Relaxed structures: Ba3GaO5

One point defect at a time was put into Ba3GaO5: O vacancy (6-fold site); Ga vacancy; Ba vacancy (8-fold site). The perfect cell has 36 atoms. Its lattice was held, and the atoms relaxed.

Ba3GaO5 (I4/mcm), relaxed in PBEsol:
{"group": "I4/mcm", "cell": {"a": 7.132, "c": 11.789}, "sites": [["Ba", "4a", 0, 0, 0.25], ["Ba", "8h", 0.1733, 0.3267, 0.5], ["Ga", "4b", 0, 0.5, 0.25], ["O", "4c", 0, 0, 0], ["O", "16l", 0.1421, 0.3579, 0.1505]]}

Ba3GaO5 (I4/mcm), relaxed in r2SCAN+rVV10:
{"group": "I4/mcm", "cell": {"a": 7.176, "c": 11.81}, "sites": [["Ba", "4a", 0, 0, 0.25], ["Ba", "8h", 0.173, 0.327, 0.5], ["Ga", "4b", 0, 0.5, 0.25], ["O", "4c", 0, 0, 0], ["O", "16l", 0.1411, 0.3589, 0.1514]]}

A neutral O vacancy (6-fold site) in Ba3GaO5 (I4/mcm), 36-atom cell, relaxed in r2SCAN:
35
Lattice="-7.2243 0 0 0 -7.2243 0 0 0 11.8541" pbc="T T T"
Ba -5.945 -2.333 0.003
O -2.605 -6.217 1.821
O -6.118 -4.598 1.839
O -0.986 -2.506 1.839
O -4.772 -1.16 2.115
Ga -0.146 -3.758 2.763
Ba -0.066 -7.178 2.909
Ba -3.565 -3.678 2.909
Ga -3.621 -0.009 3.015
O -4.557 -6.14 4.181
O -2.527 -0.945 4.181
O -0.787 -4.399 4.277
O -3.737 -3.56 5.668
O -7.172 -0.125 5.668
Ba -2.33 -5.942 5.922
Ba -5.943 -4.95 6.014
Ba -1.338 -2.331 6.014
Ba -4.827 -1.215 5.982
O -4.645 -6.254 7.722
O -1.032 -4.644 7.738
O -6.223 -2.611 7.668
O -2.641 -1.033 7.722
Ga -7.219 -3.607 8.876
Ga -3.63 -0.018 8.905
Ba -3.656 -3.605 8.957
Ba -7.218 -0.044 8.957
O -2.619 -6.231 10.066
O -6.191 -4.604 10.056
O -0.991 -2.579 10.056
O -4.639 -1.027 10.081
Ba -1.285 -4.897 11.706
O -7.222 -7.202 11.826
Ba -4.868 -5.963 11.828
O -3.59 -3.61 11.826
Ba -2.351 -1.256 11.828

A neutral O vacancy (6-fold site) in Ba3GaO5 (I4/mcm), 36-atom cell, relaxed in PBEsol:
35
Lattice="-7.1321 0 0 0 -7.1321 0 0 0 11.7888" pbc="T T T"
Ba -5.873 -2.307 0.007
O -2.559 -6.125 1.796
O -6.023 -4.554 1.821
O -0.988 -2.457 1.821
O -4.734 -1.168 2.104
Ga -0.143 -3.709 2.75
Ba -0.065 -7.086 2.893
Ba -3.52 -3.631 2.893
Ga -3.577 -0.011 2.997
O -4.508 -6.044 4.166
O -2.478 -0.942 4.166
O -0.793 -4.359 4.26
O -3.689 -3.512 5.631
O -7.078 -0.123 5.631
Ba -2.304 -5.87 5.887
Ba -4.761 -1.195 5.948
Ba -5.872 -4.881 5.98
Ba -1.314 -2.306 5.98
O -6.128 -2.562 7.618
O -4.599 -6.162 7.668
O -1.031 -4.597 7.685
O -2.596 -1.033 7.668
Ga -7.126 -3.56 8.829
Ba -3.606 -3.559 8.91
Ba -7.125 -0.04 8.91
Ga -3.583 -0.017 8.856
O -2.571 -6.137 10.021
O -6.098 -4.559 10.014
O -0.993 -2.532 10.014
O -4.592 -1.026 10.039
Ba -1.262 -4.828 11.651
O -7.129 -7.111 11.76
Ba -4.802 -5.889 11.761
O -3.545 -3.563 11.76
Ba -2.323 -1.236 11.761

A neutral O vacancy (6-fold site) in Ba3GaO5 (I4/mcm), 36-atom cell, relaxed in r2SCAN+rVV10:
35
Lattice="-7.1758 0 0 0 -7.1758 0 0 0 11.8102" pbc="T T T"
O -2.579 -6.167 1.815
O -6.068 -4.571 1.833
O -0.983 -2.48 1.833
O -4.747 -1.16 2.099
Ga -0.139 -3.727 2.757
Ba -0.06 -7.123 2.899
Ba -3.535 -3.648 2.899
Ga -3.599 -0.011 3.001
O -4.544 -6.1 4.16
O -2.512 -0.956 4.16
O -0.797 -4.385 4.254
O -3.703 -3.542 5.67
O -7.13 -0.115 5.67
Ba -2.323 -5.91 5.899
Ba -5.911 -4.907 5.991
Ba -1.319 -2.323 5.991
Ba -4.792 -1.204 5.951
O -6.173 -2.585 7.641
O -4.619 -6.204 7.69
O -1.031 -4.619 7.711
O -2.616 -1.031 7.69
Ga -7.169 -3.582 8.846
Ba -3.624 -3.584 8.909
Ba -7.172 -0.036 8.909
Ga -3.605 -0.017 8.869
O -2.593 -6.181 10.026
O -6.143 -4.581 10.019
O -0.994 -2.555 10.019
O -4.613 -1.026 10.041
Ba -1.267 -4.855 11.668
O -7.174 -7.152 11.793
Ba -4.828 -5.931 11.786
O -3.565 -3.586 11.793
Ba -5.911 -2.323 11.808
Ba -2.343 -1.24 11.786

A neutral Ga vacancy in Ba3GaO5 (I4/mcm), 36-atom cell, relaxed in r2SCAN:
{"group": "P-42m", "cell": {"a": 7.224, "c": 11.854}, "sites": [["Ba", "2e", 0, 0.5, 0], ["Ba", "2f", 0, 0.5, 0.5], ["Ba", "4n", 0.1763, 0.1763, 0.2531], ["Ba", "4n", 0.3169, 0.3169, 0.7424], ["Ga", "1a", 0, 0, 0], ["Ga", "1b", 0.5, 0.5, 0.5], ["Ga", "1c", 0, 0, 0.5], ["O", "4m", 0, 0.5, 0.2362], ["O", "4n", 0.1366, 0.1366, 0.6009], ["O", "4n", 0.1484, 0.1484, 0.9103], ["O", "4n", 0.3571, 0.3571, 0.4026], ["O", "4n", 0.4331, 0.4331, 0.1053]]}

A neutral Ga vacancy in Ba3GaO5 (I4/mcm), 36-atom cell, relaxed in PBEsol:
{"group": "P-42m", "cell": {"a": 7.132, "c": 11.789}, "sites": [["Ba", "2e", 0, 0.5, 0], ["Ba", "2f", 0, 0.5, 0.5], ["Ba", "4n", 0.1758, 0.1758, 0.2532], ["Ba", "4n", 0.3178, 0.3178, 0.7432], ["Ga", "1a", 0, 0, 0], ["Ga", "1b", 0.5, 0.5, 0.5], ["Ga", "1c", 0, 0, 0.5], ["O", "4m", 0, 0.5, 0.2358], ["O", "4n", 0.1381, 0.1381, 0.6021], ["O", "4n", 0.1509, 0.1509, 0.91], ["O", "4n", 0.355, 0.355, 0.4019], ["O", "4n", 0.4325, 0.4325, 0.1042]]}

A neutral Ga vacancy in Ba3GaO5 (I4/mcm), 36-atom cell, relaxed in r2SCAN+rVV10:
{"group": "P-42m", "cell": {"a": 7.176, "c": 11.81}, "sites": [["Ba", "2e", 0, 0.5, 0], ["Ba", "2f", 0, 0.5, 0.5], ["Ba", "4n", 0.1757, 0.1757, 0.2522], ["Ba", "4n", 0.3182, 0.3182, 0.7422], ["Ga", "1a", 0, 0, 0], ["Ga", "1b", 0.5, 0.5, 0.5], ["Ga", "1c", 0, 0, 0.5], ["O", "4m", 0, 0.5, 0.2368], ["O", "4n", 0.1372, 0.1372, 0.6011], ["O", "4n", 0.1494, 0.1494, 0.9104], ["O", "4n", 0.3563, 0.3563, 0.4026], ["O", "4n", 0.4326, 0.4326, 0.1041]]}

A neutral Ba vacancy (8-fold site) in Ba3GaO5 (I4/mcm), 36-atom cell, relaxed in r2SCAN:
{"group": "Amm2", "cell": {"a": 11.854, "b": 10.217, "c": 10.217}, "sites": [["Ba", "2a", 0, 0, 0.6571], ["Ba", "2b", 0.5, 0, 0.1733], ["Ba", "2b", 0.5, 0, 0.8221], ["Ba", "4d", 0, 0.1728, 0.0046], ["Ba", "4e", 0.5, 0.1746, 0.4992], ["Ba", "8f", 0.2393, 0.2376, 0.254], ["Ga", "4c", 0.2492, 0, 0.5033], ["Ga", "4c", 0.2526, 0, 0.9936], ["O", "4c", 0.1473, 0, 0.861], ["O", "4c", 0.1575, 0, 0.1354], ["O", "4c", 0.3419, 0, 0.3568], ["O", "4c", 0.3566, 0, 0.6346], ["O", "4d", 0, 0.2294, 0.7484], ["O", "4e", 0.5, 0.2455, 0.2468], ["O", "8f", 0.1615, 0.1478, 0.5165], ["O", "8f", 0.3517, 0.1385, 0.9928]]}

A neutral Ba vacancy (8-fold site) in Ba3GaO5 (I4/mcm), 36-atom cell, relaxed in PBEsol:
{"group": "Amm2", "cell": {"a": 11.789, "b": 10.086, "c": 10.086}, "sites": [["Ba", "2a", 0, 0, 0.6553], ["Ba", "2b", 0.5, 0, 0.1728], ["Ba", "2b", 0.5, 0, 0.8234], ["Ba", "4d", 0, 0.1719, 0.0043], ["Ba", "4e", 0.5, 0.1738, 0.4992], ["Ba", "8f", 0.2389, 0.237, 0.2538], ["Ga", "4c", 0.2493, 0, 0.5035], ["Ga", "4c", 0.2518, 0, 0.9936], ["O", "4c", 0.1454, 0, 0.859], ["O", "4c", 0.1564, 0, 0.138], ["O", "4c", 0.343, 0, 0.355], ["O", "4c", 0.3577, 0, 0.6367], ["O", "4d", 0, 0.2297, 0.7484], ["O", "4e", 0.5, 0.2456, 0.2468], ["O", "8f", 0.1606, 0.1498, 0.5167], ["O", "8f", 0.3523, 0.1404, 0.9927]]}

A neutral Ba vacancy (8-fold site) in Ba3GaO5 (I4/mcm), 36-atom cell, relaxed in r2SCAN+rVV10:
{"group": "Amm2", "cell": {"a": 11.81, "b": 10.148, "c": 10.148}, "sites": [["Ba", "2a", 0, 0, 0.6551], ["Ba", "2b", 0.5, 0, 0.1726], ["Ba", "2b", 0.5, 0, 0.8236], ["Ba", "4d", 0, 0.1719, 0.0045], ["Ba", "4e", 0.5, 0.1734, 0.4995], ["Ba", "8f", 0.2403, 0.2392, 0.2538], ["Ga", "4c", 0.2491, 0, 0.5027], ["Ga", "4c", 0.2521, 0, 0.994], ["O", "4c", 0.1479, 0, 0.8591], ["O", "4c", 0.1564, 0, 0.1363], ["O", "4c", 0.3431, 0, 0.3566], ["O", "4c", 0.3551, 0, 0.6368], ["O", "4d", 0, 0.2297, 0.748], ["O", "4e", 0.5, 0.2462, 0.2475], ["O", "8f", 0.1613, 0.1487, 0.5153], ["O", "8f", 0.3513, 0.1396, 0.9938]]}
